Crystal record: LaPdAgGa2 (I-4m2)

This crystal was derived from LaPdZnGa2 (I-4m2) by replacing Zn by Hg, then replacing Hg by Ag.

Method
The DFT code relaxed the cell in r2SCAN, with the DFT code's soft PAW datasets, plane waves to 500 eV, Gaussian smearing of 0.1 eV. A copy was also relaxed with the hybrid HSE06, PBEsol and the machine-learned potential SevenNet-l3i5.

Computing times, on virtual CPUs of a shared AMD EPYC server
Method | k-points | One run
r2SCAN | 10×10×10 | 2.1 min on 1 CPU
PBEsol | 10×10×10 | 84 s on 1 CPU
r2SCAN+SOC | 10×10×10 | 1.9 min on 2 CPUs
HSE06 | 8×8×8 | 1.9 min on 6 CPUs
SevenNet-l3i5 | n/a | under 1 s on 1 CPU
One run is the wall time to compute the 5-atom cell from scratch, at fixed geometry with those k-points, plus any analysis of its bands, orbitals and charges, which differs between methods.

HSE06 tends to make a metal's bands too wide and its moments too large, so a GGA is often nearer to measurement. The density of states is a broadened average over interpolated bands, and can be 20% or more from the value at the Fermi level itself.

Structure
data_LaPdAgGa2
_symmetry_space_group_name_H-M 'I-4m2'
_symmetry_Int_Tables_number 119
_cell_length_a 4.479
_cell_length_b 4.479
_cell_length_c 10.151
_cell_angle_alpha 90
_cell_angle_beta 90
_cell_angle_gamma 90
loop_
_atom_site_label
_atom_site_fract_x
_atom_site_fract_y
_atom_site_fract_z
Ag1 0 0.5 0.25
Ga1 0 0 0.3759
Pd1 0.5 0 0.25
La1 0 0 0

Stability
At 0 K, r2SCAN finds no imaginary vibration at the zone centre.

Properties
Formation energy (eV/atom): r2SCAN gives −0.624, HSE06 gives −0.673, PBEsol gives −0.597, SevenNet-l3i5 gives −0.624
Volume per atom (Å³): r2SCAN gives 20.37, HSE06 gives 20.62, PBEsol gives 19.78, SevenNet-l3i5 gives 20.72
Bulk modulus (GPa): PBEsol gives 96, SevenNet-l3i5 gives 81
Density of states at E_F (states/eV per atom): r2SCAN gives 0.75, HSE06 gives 0.49, PBEsol gives 0.81
Shear modulus (GPa): PBEsol gives 21, SevenNet-l3i5 gives 18
Debye temperature from elasticity (K): PBEsol gives 198, SevenNet-l3i5 gives 185
Highest phonon at Γ (cm⁻¹): r2SCAN gives 200, HSE06 gives 215, PBEsol gives 209, SevenNet-l3i5 gives 191

It has no band gap in r2SCAN, and the states at the Fermi level are mainly Ga p and La d. It has none in HSE06 either.